Monoclinic Cu2NiSiS3Te from first principles

Cu2NiSiS3Te was built from Cu2ZnSiS3Te (Cm) by replacing Zn by Ni.

How was it computed?
The geometry is from r2SCAN (our DFT code, 500 eV cutoff) under symmetry constraints. Single-point runs followed with PBEsol+SOC (VASP). Values from PBEsol (our DFT code) follow a separate relaxation.

Computing times, on virtual CPUs of a shared AMD EPYC server
Method | k-points | One run
r2SCAN (our DFT code) | 7×7×7 | 2.5 min on 2 CPUs
PBEsol (our DFT code) | 7×7×7 | 2.8 min on 1 CPU
PBEsol+SOC (VASP) | 7×7×7 | not given
TASK (VASP) | 7×7×7 | not given
r2SCAN+rVV10 (our DFT code) | 7×7×7 | 1.7 min on 2 CPUs
HISS (our DFT code) | 7×7×7 | 2.1 min on 12 CPUs
HSE06 (our DFT code) | 7×7×7 | 2.1 min on 12 CPUs
PBEsol+DMFT (w2dynamics) | 8×8×6 | not given
One run is the wall time to compute the 8-atom cell from scratch, at fixed geometry with those k-points, plus any analysis of its bands, orbitals and charges, which differs between methods. DMFT's k-points and times are for primitive cells, which can have fewer atoms, and one run covers its bands and all the iterations of its loop.

r2SCAN tends to overstate a metal's moments. The formation energy's elemental references include the S8 molecule. The density of states is a broadened average over interpolated bands, and can be 20% or more from the value at the Fermi level itself. The spins were started parallel, and another order may lie lower.

What does the calculation predict?
Property | r2SCAN | PBEsol | PBEsol+SOC
Formation energy (eV/atom) | −0.419 | −0.329 | n/a
Spin moment per atom (μB) | 0.25 | 0.09 | 0.18
Volume per atom (Å³) | 19.13 | 18.24 | n/a
Density of states at E_F (states/eV per atom) | 0.31 | 0.71 | n/a
Highest phonon at Γ (cm⁻¹) | 484 | 454 | n/a

It has no band gap in r2SCAN. Dynamical mean-field theory (PBEsol+DMFT in w2dynamics; U = 8.5 eV and J = 0.93 eV on Ni d; a static U of 3 eV on S p and 2 eV on Te p) describes the paramagnet at 600 K. Such results depend on U and J, and some true Mott insulators stay metals. The paramagnet is a Fermi liquid. It has a mass enhancement of 1.8 and no large unscreened d moment.

What is known of its stability?
At 0 K, r2SCAN finds no imaginary vibration at the zone centre.

Where are the atoms?
data_Cu2NiSiS3Te
_symmetry_space_group_name_H-M 'Cm'
_symmetry_Int_Tables_number 8
_cell_length_a 7.58
_cell_length_b 7.63
_cell_length_c 6.464
_cell_angle_alpha 90
_cell_angle_beta 125.03
_cell_angle_gamma 90
loop_
_atom_site_label
_atom_site_fract_x
_atom_site_fract_y
_atom_site_fract_z
Si1 0.0328 0 0.5279
S1 0.1509 0 0.2946
S2 0.1335 0.2326 0.7623
Cu1 0.4977 0.2814 0.9996
Ni1 0.5234 0 0.5745
Te1 0.6299 0 0.2623